La2Cu6Ga (P-3m1)

This crystal was built from La2Pd6Al (P-3m1) by replacing Pd by Cu, then replacing Al by Ga.

Method
We optimised the atoms and lattice with plane-wave r2SCAN in VASP, keeping the symmetry. For comparison we relaxed it with PBEsol (VASP) and the machine-learned potential PET-MAD-S 1.6.

Computing times, on virtual CPUs of a shared AMD EPYC server
Method | k-points | One run
r2SCAN (VASP) | 7×7×5 | not given
r2SCAN (GPAW) | 7×7×5 | 5.3 min on 8 CPUs
PBEsol (VASP) | 7×7×5 | not given
MS-PBEl (VASP) | 7×7×5 | not given
PET-MAD-S 1.6 | n/a | under 1 s on 1 CPU
One run is the wall time to compute the 9-atom cell from scratch, at fixed geometry with those k-points, plus any analysis of its bands, orbitals and charges, which differs between methods.

A machine-learned potential finds that this structure, once disturbed, distorts and gains at least 8 meV per atom. The density of states is a broadened average over interpolated bands, and can be 20% or more from the value at the Fermi level itself.

Structure
data_La2Cu6Ga
_symmetry_space_group_name_H-M 'P-3m1'
_symmetry_Int_Tables_number 164
_cell_length_a 5.49
_cell_length_b 5.49
_cell_length_c 5.95
_cell_angle_alpha 90
_cell_angle_beta 90
_cell_angle_gamma 120
loop_
_atom_site_label
_atom_site_fract_x
_atom_site_fract_y
_atom_site_fract_z
Ga1 0 0 0
Cu1 0.3522 0.1761 0.3461
La1 0.3333 0.6667 0.1588

Properties
Formation energy (eV/atom): r2SCAN gives −0.183, PBEsol gives −0.171, PET-MAD-S 1.6 gives −0.179
Volume per atom (Å³): r2SCAN gives 17.25, PBEsol gives 16.73, PET-MAD-S 1.6 gives 17.08
Bulk modulus (GPa): PET-MAD-S 1.6 gives 76
Density of states at E_F (states/eV per atom): r2SCAN gives 0.48, PBEsol gives 0.50

It has no band gap in r2SCAN.

Stability
At 0 K, PET-MAD-S 1.6 finds a vibration that is very soft or unstable.